Relaxed structures: ScHf4In5

One point defect at a time was put into ScHf4In5: Sc vacancy; Hf-on-Sc antisite. The perfect cell has 40 atoms. Its lattice was held, and the atoms relaxed.

ScHf4In5 (P4/mmm), relaxed in r2SCAN:
{"group": "P4/mmm", "cell": {"a": 3.112, "c": 22.132}, "sites": [["Hf", "2g", 0, 0, 0.2005], ["Hf", "2g", 0, 0, 0.3995], ["In", "1d", 0.5, 0.5, 0.5], ["In", "2h", 0.5, 0.5, 0.1002], ["In", "2h", 0.5, 0.5, 0.3], ["Sc", "1a", 0, 0, 0]]}

ScHf4In5 (P4/mmm), relaxed in PBEsol:
{"group": "P4/mmm", "cell": {"a": 3.088, "c": 21.896}, "sites": [["Hf", "2g", 0, 0, 0.2004], ["Hf", "2g", 0, 0, 0.3997], ["In", "1d", 0.5, 0.5, 0.5], ["In", "2h", 0.5, 0.5, 0.1001], ["In", "2h", 0.5, 0.5, 0.3001], ["Sc", "1a", 0, 0, 0]]}

A neutral Sc vacancy in ScHf4In5 (P4/mmm), 40-atom cell, relaxed in r2SCAN:
{"group": "I4/mmm", "cell": {"a": 6.224, "c": 44.264}, "sites": [["Hf", "4e", 0, 0, 0.0999], ["Hf", "4e", 0, 0, 0.1996], ["Hf", "4e", 0, 0, 0.3005], ["Hf", "4e", 0, 0, 0.3995], ["Hf", "8g", 0, 0.5, 0.099], ["Hf", "8g", 0, 0.5, 0.1998], ["In", "8f", 0.25, 0.25, 0.25], ["In", "16m", 0.248, 0.248, 0.0493], ["In", "16m", 0.2493, 0.2493, 0.1497], ["Sc", "2b", 0, 0, 0.5], ["Sc", "4c", 0, 0.5, 0]]}

A neutral Sc vacancy in ScHf4In5 (P4/mmm), 40-atom cell, relaxed in PBEsol:
{"group": "I4/mmm", "cell": {"a": 6.175, "c": 43.792}, "sites": [["Hf", "4e", 0, 0, 0.0999], ["Hf", "4e", 0, 0, 0.1996], ["Hf", "4e", 0, 0, 0.3005], ["Hf", "4e", 0, 0, 0.3998], ["Hf", "8g", 0, 0.5, 0.099], ["Hf", "8g", 0, 0.5, 0.1998], ["In", "8f", 0.25, 0.25, 0.25], ["In", "16m", 0.2475, 0.2475, 0.0491], ["In", "16m", 0.2495, 0.2495, 0.1496], ["Sc", "2b", 0, 0, 0.5], ["Sc", "4c", 0, 0.5, 0]]}

A neutral Hf-on-Sc antisite in ScHf4In5 (P4/mmm), 40-atom cell, relaxed in r2SCAN:
{"group": "I4/mmm", "cell": {"a": 6.224, "c": 44.264}, "sites": [["Hf", "2a", 0, 0, 0], ["Hf", "4e", 0, 0, 0.0998], ["Hf", "4e", 0, 0, 0.1999], ["Hf", "4e", 0, 0, 0.3002], ["Hf", "4e", 0, 0, 0.4], ["Hf", "8g", 0, 0.5, 0.1003], ["Hf", "8g", 0, 0.5, 0.1997], ["In", "8f", 0.25, 0.25, 0.25], ["In", "16m", 0.2499, 0.2499, 0.05], ["In", "16m", 0.25, 0.25, 0.15], ["Sc", "2b", 0, 0, 0.5], ["Sc", "4c", 0, 0.5, 0]]}

A neutral Hf-on-Sc antisite in ScHf4In5 (P4/mmm), 40-atom cell, relaxed in PBEsol:
{"group": "I4/mmm", "cell": {"a": 6.175, "c": 43.792}, "sites": [["Hf", "2a", 0, 0, 0], ["Hf", "4e", 0, 0, 0.0999], ["Hf", "4e", 0, 0, 0.1999], ["Hf", "4e", 0, 0, 0.3001], ["Hf", "4e", 0, 0, 0.4001], ["Hf", "8g", 0, 0.5, 0.1003], ["Hf", "8g", 0, 0.5, 0.1998], ["In", "8f", 0.25, 0.25, 0.25], ["In", "16m", 0.2499, 0.2499, 0.05], ["In", "16m", 0.25, 0.25, 0.35], ["Sc", "2b", 0, 0, 0.5], ["Sc", "4c", 0, 0.5, 0]]}
